Y4Hf3ZrBi4 (C2/m)

Y4Hf3ZrBi4 was derived from YZrSb (I4/mmm) by replacing 75% of the Zr by Hf in an ordered pattern, then replacing Sb by Bi.

Our DFT code relaxed the cell in r2SCAN, with our DFT code's soft PAW datasets, plane waves to 500 eV, Gaussian smearing of 0.1 eV. A copy was also relaxed with the hybrid HSE06 (our DFT code), PBEsol (our DFT code) and the machine-learned potential PET-OMat-S.

Computing times, on virtual CPUs of a shared AMD EPYC server
Method | k-points | One run
r2SCAN (our DFT code) | 6×6×6 | 2.2 min on 2 CPUs
PBEsol (our DFT code) | 6×6×6 | 98 s on 2 CPUs
r2SCAN+SOC (our DFT code) | 6×6×6 | 3.3 min on 8 CPUs
MS-PBEl (VASP) | 6×6×6 | not given
HSE06 (our DFT code) | 6×6×6 | 2 min on 16 CPUs
HISS (our DFT code) | 6×6×6 | 2.6 min on 16 CPUs
PET-OMat-S | n/a | under 1 s on 1 CPU
One run is the wall time to compute the 12-atom cell from scratch, at fixed geometry with those k-points, plus any analysis of its bands, orbitals and charges, which differs between methods.

HSE06 tends to make a metal's bands too wide and its moments too large, so a GGA is often nearer to measurement. The density of states is a broadened average over interpolated bands, and can be 20% or more from the value at the Fermi level itself.

The crystal is monoclinic (C2/m). Its primitive cell in extended XYZ format, in Å:
12
Lattice="-4.3263 4.3078 0 -4.3262 -4.3078 0 2.1631 2.1539 8.4595" pbc="T T T"
Y -4.327 4.303 2.973
Y -4.326 0.005 2.973
Y -2.163 2.158 5.486
Y -6.49 2.149 5.486
Zr -4.326 2.154 0
Hf -4.326 -2.154 0
Hf -2.163 0 0
Hf -6.489 0 0
Bi -0.007 0 6.209
Bi -4.319 0 6.209
Bi -2.156 2.154 2.25
Bi -2.17 -2.154 2.25

Property | r2SCAN | HSE06 | PBEsol | PET-OMat-S
Formation energy (eV/atom) | −0.603 | −0.618 | −0.567 | −0.476
Volume per atom (Å³) | 26.28 | 26.16 | 25.38 | 26.44
Bulk modulus (GPa) | n/a | n/a | 82 | 76
Density of states within 0.4 eV of E_F (states/eV per atom) | 0.90 | 0.76 | 0.92 | n/a
Shear modulus (GPa) | n/a | n/a | 41 | 35
Debye temperature from elasticity (K) | n/a | n/a | 230 | 214
Highest phonon at Γ (cm⁻¹) | 197 | n/a | 199 | 178

It has no band gap in r2SCAN, and the states at the Fermi level are mainly Y d and Hf d. It has none in HSE06 or HISS either.

At 0 K, r2SCAN finds it unstable, with imaginary vibration at the zone centre (down to 30i cm⁻¹).